Relaxed structures: Al4C3

In Al4C3, every Al atom was replaced by B or Sb. Each began in the structure of Al4C3, and the atoms and the lattice relaxed within its symmetry.

Al4C3 (R-3m), relaxed in r2SCAN+D3(BJ) (VASP):
{"group": "R-3m", "cell": {"a": 3.323, "c": 24.832}, "sites": [["Al", "6c", 0, 0, 0.1301], ["Al", "6c", 0, 0, 0.2935], ["C", "3a", 0, 0, 0], ["C", "6c", 0, 0, 0.2167]]}

Al4C3 (R-3m), relaxed in revPBE (SIESTA):
{"group": "R-3m", "cell": {"a": 3.368, "c": 25.26}, "sites": [["Al", "6c", 0, 0, 0.1298], ["Al", "6c", 0, 0, 0.2935], ["C", "3a", 0, 0, 0], ["C", "6c", 0, 0, 0.2167]]}

B4C3 (R-3m), relaxed in PBEsol (Quantum ESPRESSO):
{"group": "R-3m", "cell": {"a": 2.702, "c": 20.778}, "sites": [["B", "6c", 0, 0, 0.1311], ["B", "6c", 0, 0, 0.2962], ["C", "3a", 0, 0, 0], ["C", "6c", 0, 0, 0.2201]]}

B4C3 (R-3m), relaxed in r2SCAN+D3(BJ) (VASP):
{"group": "R-3m", "cell": {"a": 2.698, "c": 21.04}, "sites": [["B", "6c", 0, 0, 0.1278], ["B", "6c", 0, 0, 0.2966], ["C", "3a", 0, 0, 0], ["C", "6c", 0, 0, 0.221]]}

B4C3 (R-3m), relaxed in revPBE (SIESTA):
{"group": "R-3m", "cell": {"a": 2.729, "c": 21.13}, "sites": [["B", "6c", 0, 0, 0.1295], ["B", "6c", 0, 0, 0.2962], ["C", "3a", 0, 0, 0], ["C", "6c", 0, 0, 0.2203]]}
